Relaxed structures: AlBN2

In AlBN2, every Al atom was replaced by Sc, In or Sb. Each began in the structure of AlBN2, and the atoms and the lattice relaxed within its symmetry.

AlBN2 (P-6m2), unstable to distortion according to a learned potential, relaxed in rev-vdW-DF2 (Quantum ESPRESSO):
{"group": "P-6m2", "cell": {"a": 2.883, "c": 6.264}, "sites": [["Al", "1d", "1/3", "2/3", 0.5], ["B", "1a", 0, 0, 0], ["N", "1c", "1/3", "2/3", 0], ["N", "1f", "2/3", "1/3", 0.5]]}

SbBN2 (P-6m2), held on the lattice of AlBN2, relaxed in rev-vdW-DF2 (Quantum ESPRESSO):
{"group": "P-6m2", "cell": {"a": 2.883, "c": 6.264}, "sites": [["B", "1a", 0, 0, 0], ["N", "1c", "1/3", "2/3", 0], ["N", "1f", "2/3", "1/3", 0.5], ["Sb", "1d", "1/3", "2/3", 0.5]]}
